Ge5Si3C4 (Pm)

The starting structure is that of Ge (Fd-3m), with 1/3 of the Ge replaced by C and 1/4 of the Ge replaced by Si in one ordered arrangement.

Method
The geometry is from PBE (GPAW, 500 eV cutoff) under symmetry constraints. Values from the machine-learned potential PET-MAD-S 1.6 follow a separate relaxation.

Computing times, on virtual CPUs of a shared server
Method | k-points | One run
PBE (GPAW) | 5×9×4 | 3.6 min on 2 CPUs
PET-MAD-S 1.6 | n/a | under 1 s on 1 CPU
One run is the wall time to compute the 12-atom cell from scratch, at fixed geometry with those k-points, plus any analysis of its bands, orbitals and charges, which differs between methods.

The density of states is a broadened average over interpolated bands, and can be 20% or more from the value at the Fermi level itself. The formation energy's elemental references include diamond-cubic C.

Structure
data_Ge5Si3C4
_symmetry_space_group_name_H-M 'Pm'
_symmetry_Int_Tables_number 6
_cell_length_a 6.093
_cell_length_b 3.472
_cell_length_c 8.549
_cell_angle_alpha 90
_cell_angle_beta 90.49
_cell_angle_gamma 90
loop_
_atom_site_label
_atom_site_fract_x
_atom_site_fract_y
_atom_site_fract_z
C1 0.9907 0 0.0448
C2 0.9963 0 0.227
C3 0.8434 0.5 0.5572
C4 0.5041 0.5 0.2511
Si1 0.7223 0 0.9299
Si2 0.3272 0 0.5877
Si3 0.117 0.5 0.664
Ge1 0.8363 0.5 0.3184
Ge2 0.7079 0 0.6463
Ge3 0.5041 0.5 0.0163
Ge4 0.3291 0 0.3108
Ge5 0.1216 0.5 0.9465

Properties
Property | PBE | PET-MAD-S 1.6
Formation energy (eV/atom) | 0.451 | 0.452
Bulk modulus (GPa) | n/a | 124
Density of states within 0.4 eV of E_F (states/eV per atom) | 0.07 | n/a

Stability
At 0 K, PET-MAD-S 1.6 finds no imaginary vibration in a supercell of 24 atoms. In PBE it is unstable against its elements.